Relaxed structures from a DFT study of interstitial P in PbTiO3 (P4mm)

They can include metastable forms and reference structures, such as a clean host or a free molecule. Learned potentials proposed many of the starting structures, and made any amorphous part.

A periodic cell (O36PPb12Ti12, charge +2, net moment 1 μB), relaxed in HSE06:
61
Lattice="7.6846 -3.8423 4.4826 3.8423 7.6846 -4.4826 -3.8423 7.6846 4.4826" pbc="T T T"
O 3.818 5.808 -3.01
Ti 5.778 5.805 -2.482
Pb 3.804 3.857 -1.005
O 2.005 2.005 -0.817
O 1.979 5.717 -0.79
O 5.68 5.714 -0.752
O 1.98 9.435 -0.599
O 5.688 9.414 -0.295
Pb 0.002 0.038 0.041
Pb 7.688 3.863 -0.001
Pb 0.012 11.565 -0.009
Pb -0.047 3.734 0.116
Pb 0.042 7.636 0.087
Pb 3.875 7.663 0.08
Pb 3.828 11.503 0.082
Pb 7.65 7.638 0.169
P 3.829 3.815 1.538
O 9.569 3.848 1.549
O 0.008 9.536 1.516
O 1.93 11.507 1.499
O 1.942 -0.025 1.607
O 5.665 0.047 1.712
O -0.05 1.898 1.691
O 7.594 2.013 1.668
O 0.043 5.612 1.738
O 1.958 7.604 1.721
O 3.807 9.569 1.669
O 7.606 5.646 1.78
O 5.647 7.597 1.844
O 3.831 5.475 1.94
Ti 9.577 1.959 1.974
O 3.854 2.166 1.957
O 2.211 3.832 2.006
O 5.457 3.821 1.986
Ti 1.922 9.597 2.022
Ti 5.692 9.599 2.126
Ti 9.626 5.702 2.157
Ti 5.831 1.802 2.284
Ti 1.818 5.826 2.293
Ti 5.826 5.807 2.334
Ti 1.86 1.825 2.397
O 1.826 9.713 3.743
O 5.706 -1.876 3.83
O -1.855 5.788 3.849
O 5.618 9.659 3.86
O 5.865 1.718 4.011
O 1.793 5.878 4.009
O 5.785 5.758 4.055
Pb -0.079 7.722 4.525
Pb 3.797 7.722 4.541
Pb 3.784 3.768 4.762
O 5.685 7.711 5.976
O 5.758 3.772 6.13
O -0.014 5.743 6.12
O 3.788 5.758 6.125
O 5.7 -0.069 6.215
O 3.81 1.855 6.245
O 1.882 3.832 6.201
Ti 5.728 5.738 6.422
Ti 5.755 1.865 6.611
Ti 1.862 5.769 6.577

A periodic cell (O36PPb12Ti12, charge +5), relaxed in DD-RSH-CAM:
61
Lattice="7.6846 -3.8423 4.4826 3.8423 7.6846 -4.4826 -3.8423 7.6846 4.4826" pbc="T T T"
O 3.836 6.09 -2.522
O 2.244 7.685 -2.517
O 5.432 7.684 -2.52
O 3.84 9.278 -2.503
Ti 5.901 5.64 -2.298
P 3.84 7.683 -2.286
O 1.886 1.88 -0.62
O 5.886 5.601 -0.585
O 1.791 5.636 -0.539
O 1.784 9.732 -0.54
Pb 7.595 3.798 0.027
Pb 3.853 3.842 0.096
Pb -0.029 3.91 0.056
Pb -0.027 7.676 0.12
Pb 7.683 7.721 0.093
Pb 3.884 11.525 0.082
Pb 3.837 7.662 0.375
O 5.815 0.038 1.625
O 3.824 5.776 1.603
O 1.972 7.686 1.606
O 5.719 7.651 1.588
O 3.832 9.587 1.564
O 3.824 1.823 1.743
O 7.706 1.993 1.728
O 5.712 3.808 1.679
O 7.699 5.684 1.722
O 0 5.798 1.711
O -0.004 9.573 1.682
O 1.869 11.553 1.69
O 1.856 3.821 1.779
Ti 5.77 5.7 2.11
Ti 1.877 5.757 2.126
Ti 1.878 9.623 2.076
Ti 5.771 9.608 2.06
Ti 9.47 1.795 2.235
Ti 5.767 1.909 2.163
Ti 2.06 2.043 2.247
Ti 9.469 5.885 2.235
O 5.823 -1.918 3.816
O 5.778 5.789 3.818
O 1.926 5.854 3.841
O 1.943 9.606 3.794
O 5.792 9.637 3.767
O 5.805 1.853 3.875
O -1.956 5.812 3.873
O 2.037 2 3.958
Pb 7.642 7.625 4.495
Pb 0.111 7.711 4.482
Pb 3.83 7.665 4.533
Pb 3.886 3.886 4.562
O 5.834 -0.027 6.231
O 3.858 1.906 6.209
O 5.691 3.845 6.247
O 1.962 3.874 6.2
O 3.867 5.77 6.203
O -0.011 5.86 6.177
O 5.842 7.716 6.207
Ti 5.801 1.914 6.647
Ti 1.926 5.84 6.59
Ti 5.805 5.788 6.636
Pb 3.826 3.875 8.124

A periodic cell (O36PPb12Ti12, charge +4, net moment 1 μB), relaxed in DD-RSH-CAM:
61
Lattice="7.6846 -3.8423 4.4826 3.8423 7.6846 -4.4826 -3.8423 7.6846 4.4826" pbc="T T T"
O 3.845 5.789 -2.903
Ti 5.788 5.776 -2.434
Pb 3.774 3.827 -0.974
O 1.992 1.995 -0.784
O 1.991 5.713 -0.765
O 5.689 5.691 -0.729
O 1.959 9.483 -0.61
Pb 11.482 3.82 0.036
Pb 7.702 3.862 0.001
Pb 0.014 11.543 0.019
Pb -0.003 7.668 0.104
Pb 3.834 7.675 0.067
Pb 3.811 11.503 0.114
Pb 7.677 7.649 0.161
P 3.818 3.816 1.623
O 9.617 3.875 1.583
O 0.007 9.566 1.608
O 1.888 11.513 1.619
O 1.989 0.036 1.677
O 5.673 0.032 1.692
O 0.016 1.962 1.729
O 7.615 2.011 1.688
O 0.014 5.637 1.729
O 1.958 7.607 1.722
O 3.83 9.582 1.674
O 7.619 5.644 1.782
O 5.648 7.611 1.818
O 3.818 2.198 1.877
O 2.205 3.812 1.902
O 5.426 3.818 1.907
O 3.815 5.431 1.896
Ti 9.575 1.975 2.014
Ti 1.944 9.574 2.064
Ti 1.795 1.791 2.243
Ti 5.841 1.794 2.225
Ti 9.594 5.726 2.164
Ti 5.704 9.594 2.171
Ti 1.788 5.83 2.252
Ti 5.838 5.83 2.298
O 5.728 -1.902 3.817
O -1.896 5.78 3.846
O 1.837 9.677 3.769
O 5.838 1.732 3.939
O 5.692 9.68 3.888
O 1.806 1.742 3.951
O 5.798 5.773 4.009
O 1.791 5.859 3.957
Pb 7.588 -0.064 4.533
Pb -0.039 7.654 4.484
Pb 3.829 7.674 4.575
Pb 3.793 3.777 4.788
O 5.748 3.777 6.143
O -0.017 5.741 6.127
O 3.796 5.768 6.124
O 5.752 7.713 6.077
O 5.707 -0.066 6.183
O 3.794 1.857 6.211
O 1.893 3.819 6.195
Ti 5.728 5.726 6.471
Ti 5.741 1.859 6.62
Ti 1.866 5.755 6.579

A periodic cell (O36PPb12Ti12, charge +3), relaxed in DD-RSH-CAM:
61
Lattice="7.6846 -3.8423 4.4826 3.8423 7.6846 -4.4826 -3.8423 7.6846 4.4826" pbc="T T T"
O 3.846 5.845 -3
Ti 5.787 5.778 -2.476
Pb 3.795 3.846 -0.982
O 2.008 2.006 -0.836
O 1.979 5.722 -0.805
O 5.705 5.701 -0.769
O 1.977 9.444 -0.603
Pb 11.497 3.844 0.014
Pb 7.684 3.864 0.021
Pb 0.008 11.557 0.025
Pb -0.071 3.768 0.085
Pb 0.028 7.639 0.1
Pb 3.845 7.641 0.098
Pb 3.821 11.513 0.098
Pb 7.663 7.62 0.191
O 0.017 9.533 1.521
O 1.948 11.518 1.518
P 3.817 3.804 1.559
O 9.608 3.881 1.556
O 1.993 0.044 1.661
O 5.678 0.048 1.709
O 0.026 1.95 1.747
O 7.597 2.032 1.689
O 0.032 5.618 1.739
O 1.958 7.596 1.727
O 3.826 9.563 1.654
O 7.608 5.643 1.812
O 5.645 7.597 1.846
Ti 9.577 1.967 1.974
O 3.822 2.161 1.952
O 2.2 3.798 1.999
O 5.427 3.81 2.005
O 3.811 5.448 1.956
Ti 1.934 9.587 2.019
Ti 9.598 5.71 2.175
Ti 5.691 9.594 2.16
Ti 1.815 1.787 2.287
Ti 5.828 1.804 2.284
Ti 1.809 5.819 2.293
Ti 5.814 5.809 2.349
O 1.834 9.704 3.723
O 5.712 -1.882 3.812
O -1.872 5.804 3.833
O 5.648 9.696 3.876
O 1.804 1.694 3.994
O 5.859 1.7 3.998
O 1.781 5.88 3.997
O 5.778 5.767 4.056
Pb -0.037 7.697 4.503
Pb 3.799 7.707 4.568
Pb 3.788 3.777 4.775
O 5.689 7.728 5.984
O 5.75 3.771 6.13
O -0.017 5.762 6.108
O 3.786 5.759 6.12
O 5.71 -0.081 6.206
O 3.792 1.85 6.229
O 1.877 3.82 6.198
Ti 5.732 5.739 6.419
Ti 5.75 1.866 6.609
Ti 1.863 5.766 6.572

A periodic cell (O36PPb12Ti12, charge +1), relaxed in DD-RSH-CAM:
61
Lattice="7.6846 -3.8423 4.4826 3.8423 7.6846 -4.4826 -3.8423 7.6846 4.4826" pbc="T T T"
O 3.782 5.813 -2.568
P 3.637 7.479 -2.584
Ti 5.919 5.733 -2.269
O 1.919 1.9 -0.69
O 5.905 5.717 -0.555
O 1.883 9.698 -0.556
O 1.816 5.624 -0.504
Pb 7.632 3.85 0.148
Pb 0.031 7.698 0.144
Pb 7.668 7.722 0.123
Pb 0.025 11.53 0.112
Pb 3.876 11.51 0.126
Pb 0.001 3.831 0.178
Pb 3.836 3.839 0.205
Pb 3.867 7.696 0.243
O 5.734 0.004 1.654
O 7.652 1.878 1.738
O 3.826 1.951 1.714
O 1.928 3.819 1.739
O 5.798 3.827 1.712
O -0.014 5.725 1.716
O 7.742 5.693 1.707
O 0.007 9.64 1.658
O 3.84 9.669 1.74
O 1.884 11.579 1.699
O 2.12 -0.04 1.775
O -0.059 2.091 1.751
O 3.864 5.719 1.794
O 1.877 7.691 1.754
O 5.848 7.679 1.752
O 9.657 3.725 1.891
Ti 5.782 9.618 2.109
Ti 1.889 1.903 2.188
Ti 5.722 1.916 2.167
Ti 1.91 5.758 2.167
Ti 5.789 5.759 2.174
Ti 9.567 5.92 2.212
Ti 1.915 9.632 2.154
Ti 9.421 1.735 2.268
O 5.819 -1.971 3.794
O -1.997 5.873 3.815
O 5.883 9.703 3.808
O 1.89 1.881 3.898
O 5.744 1.891 3.873
O 1.914 5.794 3.878
O 5.848 5.796 3.881
O 1.917 9.656 3.864
Pb 3.839 3.84 4.546
Pb 3.757 7.64 4.556
Pb -0.019 7.718 4.618
O 3.862 5.814 6.043
O 3.848 1.959 6.07
O 1.944 3.852 6.063
O 5.813 3.861 6.069
O 5.672 0.042 6.232
O 0.044 5.695 6.175
O 5.775 7.675 6.156
Ti 5.774 1.964 6.582
Ti 1.949 5.772 6.562
Ti 5.801 5.763 6.55
Pb 3.883 3.913 8.324

A periodic cell (O36PPb12Ti12, net moment 1 μB), relaxed in DD-RSH-CAM:
61
Lattice="7.6846 -3.8423 4.4826 3.8423 7.6846 -4.4826 -3.8423 7.6846 4.4826" pbc="T T T"
Pb 3.814 7.63 -4.434
O 3.835 5.749 -2.837
Ti 5.754 5.836 -2.406
O 1.916 5.925 -0.726
O 5.769 5.941 -0.692
O 2.005 9.488 -0.644
O 1.937 1.927 -0.517
Pb 3.922 3.95 0.032
Pb 7.673 3.842 0.134
Pb 7.832 7.535 0.195
Pb 3.636 7.572 0.182
Pb -0.04 7.693 0.197
Pb -0.005 11.49 0.202
Pb 3.774 11.547 0.249
O 1.916 3.978 1.212
O 1.926 -0.062 1.421
O 0.005 1.935 1.538
O 3.845 1.94 1.521
O 7.671 1.919 1.645
O 9.627 3.849 1.594
O 5.761 3.859 1.645
O 5.755 -0.02 1.67
Ti 1.922 2.008 1.668
O -0.026 5.726 1.685
O 3.838 5.737 1.728
O 7.709 5.722 1.728
O 1.868 7.643 1.731
O -0.013 9.585 1.764
O 1.897 11.501 1.774
O 5.79 7.627 1.877
O 3.805 9.547 1.889
Ti 5.725 1.933 2.061
Ti 9.592 1.943 2.051
Ti 1.897 5.718 2.135
Ti 9.651 5.724 2.126
Ti 5.766 5.762 2.21
Ti 5.764 9.533 2.244
Ti -1.901 9.6 2.235
Ti 1.942 9.607 2.241
O 1.977 2.975 3.318
O 5.691 1.929 3.776
O 1.907 5.689 3.846
O 5.709 -1.905 3.865
O -1.863 5.631 3.947
O 5.764 5.68 3.927
O 1.925 9.581 3.95
P 1.913 1.558 3.999
O 5.757 9.558 3.991
Pb 7.63 0.117 4.501
Pb 0.06 7.612 4.558
Pb 3.937 3.882 4.74
Pb 3.841 7.66 4.651
O 5.783 -0.03 6.206
O 0.011 5.749 6.168
O 5.761 7.661 6.227
O 1.917 3.812 6.274
O 5.792 3.83 6.317
O 3.861 5.749 6.254
O 3.881 1.898 6.363
Ti 1.917 5.728 6.638
Ti 5.753 1.873 6.724

A periodic cell (O36PPb12Ti12, charge -1), relaxed in DD-RSH-CAM:
61
Lattice="7.6846 -3.8423 4.4826 3.8423 7.6846 -4.4826 -3.8423 7.6846 4.4826" pbc="T T T"
Pb 3.811 7.642 -4.422
O 3.837 5.732 -2.825
Ti 5.765 5.832 -2.409
O 1.832 5.892 -0.766
O 5.785 5.925 -0.693
O 2.012 9.482 -0.648
O 1.922 1.914 -0.527
Pb 3.903 3.968 0.018
Pb 7.684 3.875 0.122
Pb 3.68 7.643 0.109
Pb 7.793 7.633 0.11
Pb -0.016 7.672 0.213
Pb -0.006 11.487 0.216
Pb 3.767 11.489 0.249
O 1.908 3.99 1.154
O 1.926 -0.054 1.468
O -0.004 1.939 1.523
O 3.84 1.957 1.516
O 7.66 1.923 1.605
O 9.636 3.847 1.582
O 5.766 3.865 1.622
O 5.755 -0.027 1.677
Ti 1.907 2.036 1.706
O -0.018 5.721 1.69
O 3.841 5.708 1.763
O 7.71 5.69 1.756
O 1.849 7.644 1.754
O 5.802 7.63 1.81
O -0.023 9.584 1.758
O 1.887 11.477 1.791
Ti 5.719 1.937 2.018
Ti 9.571 1.933 2.021
O 3.784 9.516 1.965
Ti 1.921 5.735 2.142
Ti 9.622 5.748 2.119
Ti 5.769 5.756 2.198
Ti 5.768 9.528 2.236
Ti -1.909 9.583 2.23
Ti -1.913 5.697 2.292
Ti 1.933 9.588 2.278
O 1.964 3.093 3.267
O 5.681 1.948 3.74
O 5.77 -1.974 3.857
O 1.916 5.738 3.857
O 5.773 5.693 3.912
O -1.836 5.64 4.005
O 5.774 9.536 3.982
O 1.89 9.567 3.989
P 1.907 1.673 4.06
Pb 7.619 0.12 4.498
Pb 0.052 7.605 4.576
Pb 3.835 7.638 4.635
Pb 3.949 3.811 4.726
O 0.022 5.736 6.188
O 3.864 5.737 6.234
O 5.751 7.646 6.208
O 5.808 -0.022 6.266
O 1.922 3.79 6.271
O 5.808 3.816 6.325
O 3.916 1.883 6.432
Ti 1.93 5.707 6.636

A periodic cell (O36PPb12Ti12, charge +2, net moment 1 μB), relaxed in DD-RSH-CAM:
61
Lattice="7.6846 -3.8423 4.4826 3.8423 7.6846 -4.4826 -3.8423 7.6846 4.4826" pbc="T T T"
Pb 3.848 7.725 -4.411
O 3.816 5.809 -3.016
Ti 5.774 5.801 -2.491
Pb 3.8 3.854 -0.985
O 2.008 2.004 -0.852
O 1.978 5.713 -0.815
O 5.683 5.715 -0.777
O 1.982 9.43 -0.605
O 5.684 9.401 -0.287
Pb 7.7 3.859 0.007
Pb 0.007 11.569 0.007
Pb -0.07 3.732 0.126
Pb 0.046 7.636 0.096
Pb 3.879 7.674 0.092
Pb 3.821 11.509 0.097
Pb 7.652 7.637 0.199
O 9.561 3.852 1.549
O 0.012 9.533 1.508
O 1.933 11.508 1.494
O 1.944 -0.024 1.602
P 3.835 3.82 1.562
O 5.668 0.05 1.717
O -0.057 1.895 1.694
O 7.59 2.009 1.664
O 0.046 5.618 1.745
O 1.953 7.601 1.722
O 3.805 9.567 1.661
O 7.605 5.649 1.791
O 5.65 7.59 1.848
Ti 9.572 1.956 1.965
O 3.859 2.181 1.968
O 2.226 3.837 2.016
O 5.45 3.826 2.002
O 3.836 5.466 1.958
Ti 1.919 9.595 2.013
Ti 5.689 9.594 2.108
Ti 9.621 5.699 2.163
Ti 5.83 1.805 2.288
Ti 1.821 5.826 2.299
Ti 5.827 5.805 2.348
Ti 1.863 1.83 2.406
O 1.824 9.717 3.718
O 5.704 -1.879 3.808
O -1.855 5.79 3.834
O 5.607 9.667 3.833
O 5.87 1.709 4.003
O 1.789 5.882 4.003
O 5.788 5.76 4.059
Pb -0.081 7.704 4.532
Pb 3.8 7.725 4.551
Pb 3.785 3.768 4.781
O 5.684 7.717 5.966
O 5.759 3.77 6.129
O -0.014 5.746 6.109
O 3.787 5.755 6.119
O 5.709 -0.071 6.211
O 3.814 1.858 6.244
O 1.88 3.831 6.198
Ti 5.732 5.742 6.401
Ti 5.759 1.866 6.607
Ti 1.863 5.772 6.568

A periodic cell (O36PPb12Ti12, charge +1), relaxed in r2SCAN:
61
Lattice="7.6846 -3.8423 4.4826 3.8423 7.6846 -4.4826 -3.8423 7.6846 4.4826" pbc="T T T"
O 3.838 5.823 -2.592
P 3.805 7.53 -2.587
Ti 5.886 5.677 -2.238
O 1.925 1.918 -0.661
O 1.866 5.691 -0.488
O 5.847 5.691 -0.476
O 1.924 9.637 -0.529
Pb 0.014 11.549 0.043
Pb 0.004 3.825 0.101
Pb 7.691 3.825 0.118
Pb 0.02 7.683 0.091
Pb 7.691 7.679 0.098
Pb 3.855 11.516 0.081
Pb 3.849 3.85 0.15
Pb 3.844 7.694 0.199
O 5.731 0.009 1.649
O 3.806 1.901 1.738
O 7.655 1.876 1.723
O -0.011 2.081 1.727
O 5.774 3.815 1.734
O -0.007 5.717 1.7
O 7.726 5.69 1.709
O 0.013 9.635 1.652
O 1.877 11.547 1.711
O 1.941 -0.05 1.814
O 1.941 3.84 1.756
O 9.609 3.762 1.804
O 3.854 5.722 1.824
O 1.857 7.687 1.781
O 5.848 7.675 1.761
O 3.829 9.666 1.767
Ti 5.766 9.606 2.085
Ti 9.473 1.815 2.236
Ti 5.727 1.909 2.168
Ti 1.913 1.97 2.217
Ti 1.912 5.773 2.183
Ti 5.78 5.758 2.171
Ti 9.586 5.829 2.195
Ti 1.909 9.607 2.171
O 5.814 -1.952 3.832
O -1.986 5.847 3.847
O 5.88 9.692 3.844
O 5.763 1.879 3.925
O 1.876 5.807 3.945
O 5.847 5.8 3.931
O 1.873 9.63 3.933
O 1.869 1.922 3.979
Pb 3.858 3.849 4.514
Pb 3.8 7.676 4.522
Pb -0.041 7.71 4.563
O 3.864 5.831 6.047
O 3.85 1.953 6.072
O 1.929 3.864 6.073
O 5.805 3.86 6.077
O 5.805 7.706 6.129
O 5.691 0.005 6.209
O 0.013 5.745 6.188
Ti 1.94 5.788 6.544
Ti 5.809 5.783 6.531
Ti 5.779 1.933 6.566
Pb 3.852 3.908 8.283

A periodic cell (O36PPb12Ti12, charge +4, net moment 1 μB), relaxed in HSE06:
61
Lattice="7.6846 -3.8423 4.4826 3.8423 7.6846 -4.4826 -3.8423 7.6846 4.4826" pbc="T T T"
P 3.818 7.659 -2.88
O 3.818 6.031 -2.614
O 5.435 7.66 -2.589
O 3.813 9.284 -2.598
Ti 5.845 5.635 -2.262
O 1.849 1.852 -0.7
O 1.811 5.596 -0.524
O 5.832 5.586 -0.536
O 1.798 9.69 -0.517
Pb 7.604 3.778 0.039
Pb -0.01 3.824 0.06
Pb 3.831 3.807 0.137
Pb -0.029 7.659 0.104
Pb 7.679 7.663 0.094
Pb 3.827 11.517 0.081
Pb 3.793 7.619 0.278
O 5.782 0.031 1.586
O 3.797 9.608 1.644
O 7.699 1.968 1.724
O 5.699 3.775 1.704
O 7.695 5.628 1.724
O -0.018 5.742 1.681
O 3.794 5.7 1.725
O 5.742 7.62 1.661
O 1.899 7.663 1.712
O -0.019 9.579 1.652
O 1.827 11.558 1.689
O 3.779 1.8 1.774
O 1.802 3.77 1.813
O 9.878 3.812 1.892
Ti 5.724 9.565 2.001
Ti 5.738 5.699 2.138
Ti 1.866 9.595 2.102
Ti 9.478 1.789 2.24
Ti 5.751 1.883 2.167
Ti 1.862 5.753 2.167
Ti 9.469 5.831 2.249
Ti 1.997 1.989 2.287
O 5.828 -1.969 3.742
O 5.83 9.678 3.725
O -2.003 5.832 3.796
O 1.889 9.627 3.835
O 5.797 1.804 3.887
O 1.855 5.829 3.896
O 5.787 5.775 3.858
O 1.954 1.929 4.01
Pb 3.856 3.861 4.489
Pb 0.013 7.705 4.475
Pb 3.803 7.666 4.507
Pb 7.642 7.663 4.478
O 3.846 1.883 6.098
O 5.728 3.828 6.109
O 1.911 3.869 6.082
O 3.848 5.789 6.069
O 5.802 -0.075 6.205
O -0.063 5.858 6.171
O 5.834 7.717 6.157
Ti 1.895 5.819 6.506
Ti 5.79 5.776 6.545
Ti 5.785 1.891 6.56
Pb 3.779 3.832 7.962

A periodic cell (O36PPb12Ti12, charge +1), relaxed in r2SCAN:
61
Lattice="7.6846 -3.8423 4.4826 3.8423 7.6846 -4.4826 -3.8423 7.6846 4.4826" pbc="T T T"
O 3.792 5.818 -2.585
P 3.675 7.51 -2.598
Ti 5.904 5.721 -2.286
O 1.929 1.92 -0.638
O 1.84 5.663 -0.467
O 5.875 5.723 -0.526
O 1.904 9.665 -0.508
Pb -0.016 3.826 0.124
Pb 3.84 3.834 0.147
Pb 7.65 3.836 0.096
Pb 0.026 7.695 0.096
Pb 7.672 7.696 0.082
Pb 0.005 11.546 0.061
Pb 3.873 11.516 0.074
Pb 3.874 7.693 0.24
O 5.735 0.005 1.662
O 3.823 1.946 1.717
O 7.659 1.897 1.715
O -0.054 2.109 1.742
O 1.937 3.823 1.739
O 5.779 3.825 1.722
O -0.021 5.716 1.714
O 7.728 5.67 1.705
O 0.002 9.626 1.668
O 1.866 11.565 1.687
O 2.118 -0.041 1.757
O 3.862 5.728 1.798
O 1.872 7.69 1.759
O 5.858 7.675 1.779
O 3.84 9.67 1.761
O 9.66 3.763 1.879
Ti 1.907 9.625 2.146
Ti 5.788 9.623 2.105
Ti 1.894 1.903 2.18
Ti 5.713 1.919 2.159
Ti 1.907 5.748 2.156
Ti 5.787 5.745 2.181
Ti 9.564 5.888 2.217
Ti 9.444 1.764 2.258
O 5.806 -1.964 3.845
O 1.889 1.88 3.943
O 5.749 1.888 3.916
O 1.911 5.792 3.919
O 5.835 5.784 3.938
O -1.986 5.851 3.871
O 1.907 9.647 3.909
O 5.88 9.709 3.865
Pb 3.841 3.844 4.497
Pb 3.768 7.657 4.516
Pb -0.009 7.713 4.556
O 3.847 1.965 6.086
O 1.951 3.853 6.079
O 5.807 3.857 6.073
O 3.865 5.825 6.051
O 5.792 7.685 6.145
O 5.651 0.032 6.232
O 0.042 5.684 6.168
Ti 5.8 5.763 6.546
Ti 5.766 1.951 6.581
Ti 1.948 5.777 6.556
Pb 3.888 3.924 8.333

A periodic cell (O36PPb12Ti12, charge +4, net moment 1 μB), relaxed in DD-RSH-CAM:
61
Lattice="7.6846 -3.8423 4.4826 3.8423 7.6846 -4.4826 -3.8423 7.6846 4.4826" pbc="T T T"
P 3.818 7.659 -2.854
O 3.819 6.043 -2.591
O 2.206 7.654 -2.569
O 5.423 7.661 -2.568
O 3.813 9.271 -2.573
Ti 5.847 5.635 -2.26
O 1.844 1.846 -0.723
O 1.801 5.581 -0.533
O 5.844 5.573 -0.547
O 1.787 9.703 -0.525
Pb -0.009 3.837 0.075
Pb 7.586 3.778 0.056
Pb -0.031 7.66 0.12
Pb 7.681 7.668 0.105
Pb 3.826 11.515 0.093
Pb 3.832 3.81 0.158
Pb 3.791 7.62 0.293
O 5.779 0.029 1.584
O -0.018 9.584 1.645
O 3.796 9.602 1.635
O 7.699 1.957 1.731
O 5.704 3.773 1.701
O 7.697 5.636 1.728
O -0.018 5.74 1.679
O 3.793 5.706 1.722
O 5.739 7.62 1.652
O 1.898 7.662 1.709
O 1.834 11.559 1.692
O 3.778 1.809 1.782
O 1.809 3.768 1.82
Ti 5.727 9.568 1.981
Ti 5.74 5.702 2.132
Ti 1.865 9.598 2.097
Ti 9.476 1.785 2.242
Ti 5.752 1.879 2.169
Ti 1.859 5.752 2.167
Ti 1.999 1.99 2.298
Ti 9.468 5.833 2.251
O 5.84 -1.98 3.716
O 5.844 9.692 3.691
O -2.012 5.841 3.774
O 5.791 5.777 3.842
O 1.883 9.627 3.818
O 5.802 1.796 3.878
O 1.846 5.836 3.886
O 1.96 1.933 4.008
Pb 3.86 3.863 4.492
Pb 0.025 7.705 4.49
Pb 3.801 7.663 4.515
Pb 7.642 7.65 4.491
O 3.849 1.89 6.082
O 5.728 3.828 6.099
O 1.917 3.869 6.066
O 3.848 5.785 6.056
O 5.795 -0.076 6.208
O -0.065 5.849 6.171
O 5.827 7.718 6.16
Ti 1.896 5.813 6.494
Ti 5.787 5.775 6.537
Ti 5.781 1.892 6.552
Pb 3.775 3.83 7.986

A periodic cell (O36PPb12Ti12, charge +4, atomic moments summing to 0.7 μB), relaxed in r2SCAN:
61
Lattice="7.6846 -3.8423 4.4826 3.8423 7.6846 -4.4826 -3.8423 7.6846 4.4826" pbc="T T T"
P 3.818 7.659 -2.894
O 3.818 6.026 -2.616
O 5.438 7.66 -2.588
O 3.812 9.288 -2.602
Ti 5.843 5.638 -2.262
O 1.852 1.857 -0.667
O 1.824 5.606 -0.492
O 5.822 5.593 -0.503
O 1.81 9.683 -0.484
Pb -0.016 3.806 0.031
Pb 7.622 3.768 0.008
Pb 3.832 3.796 0.104
Pb -0.027 7.662 0.075
Pb 7.688 7.65 0.065
Pb 3.816 11.526 0.051
Pb 3.794 7.616 0.25
O 5.791 0.032 1.59
O 3.796 9.612 1.649
O 7.694 1.975 1.726
O 5.688 3.773 1.719
O 7.693 5.618 1.725
O -0.015 5.75 1.682
O 3.795 5.694 1.73
O 5.743 7.617 1.669
O 1.902 7.662 1.721
O -0.016 9.572 1.66
O 1.821 11.554 1.691
O 3.78 1.791 1.775
O 1.792 3.772 1.809
O 9.875 3.813 1.892
Ti 5.723 9.565 1.987
Ti 5.738 5.695 2.132
Ti 1.867 9.595 2.097
Ti 9.478 1.792 2.237
Ti 5.747 1.883 2.168
Ti 1.866 5.748 2.156
Ti 9.471 5.828 2.248
Ti 1.992 1.985 2.284
O 5.824 -1.961 3.773
O -1.997 5.832 3.824
O 5.829 9.677 3.756
O 5.791 1.806 3.926
O 1.855 5.819 3.926
O 5.79 5.774 3.893
O 1.889 9.633 3.868
O 1.947 1.924 4.04
Pb 0.001 7.704 4.445
Pb 7.633 7.689 4.45
Pb 3.856 3.866 4.457
Pb 3.8 7.674 4.465
O 3.845 1.88 6.1
O 5.726 3.829 6.107
O 1.91 3.869 6.085
O 3.851 5.793 6.07
O 5.808 -0.072 6.206
O -0.06 5.866 6.174
O 5.84 7.717 6.153
Ti 5.786 1.892 6.546
Ti 1.898 5.821 6.493
Ti 5.792 5.777 6.535
Pb 3.782 3.835 7.947
